Computed properties of Ga3AlP2Bi2 (Amm2)

This crystal was derived from Ga3AlP2As2 (Amm2; itself made from GaAs by substitution) by replacing As by Bi.

How was it computed?
The geometry is from PBE (VASP, 450 eV cutoff) under symmetry constraints. Values from the machine-learned potential MACE-MPA-0, LAK (VASP) and revPBE (GPAW) follow a separate relaxation.

Computing times, on virtual CPUs of a shared server
Method | k-points | One run
PBE (VASP) | 7×4×4 | not given
revPBE (GPAW) | 7×4×4 | 1.7 min on 2 CPUs
LAK (VASP) | 7×4×4 | not given
MACE-MPA-0 | n/a | under 1 s on 1 CPU
One run is the wall time to compute the 8-atom cell from scratch, at fixed geometry with those k-points, plus any analysis of its bands, orbitals and charges, which differs between methods.

The formation energy's elemental references include orthorhombic P.

What does the calculation predict?
Property | Method and value
Formation energy (eV/atom) | PBE gives −0.106, MACE-MPA-0 gives −0.144, LAK gives −0.172, revPBE gives −0.129
Volume per atom (Å³) | PBE gives 26.54, MACE-MPA-0 gives 26.28, LAK gives 26.97, revPBE gives 27.23
Bulk modulus (GPa) | PBE gives 51, MACE-MPA-0 gives 55
Highest TO phonon at Γ (cm⁻¹) | PBE gives 365, MACE-MPA-0 gives 381

It has no band gap in PBE.

What is known of its stability?
At 0 K, PBE finds no imaginary vibration at the zone centre.

Where are the atoms?
{"space_group": "Amm2 (No. 38)", "abc_angstrom": [4.195, 8.401, 12.048], "angles": [90, 90, 90], "sites": [["Al", "2b", 0.5, 0, 0.4802], ["P", "2a", 0, 0, 0.8764], ["P", "2a", 0, 0, 0.3749], ["Ga", "4d", 0, 0.2515, 0.267], ["Ga", "2b", 0.5, 0, 0.9852], ["Bi", "4e", 0.5, 0.2529, 0.1247]]}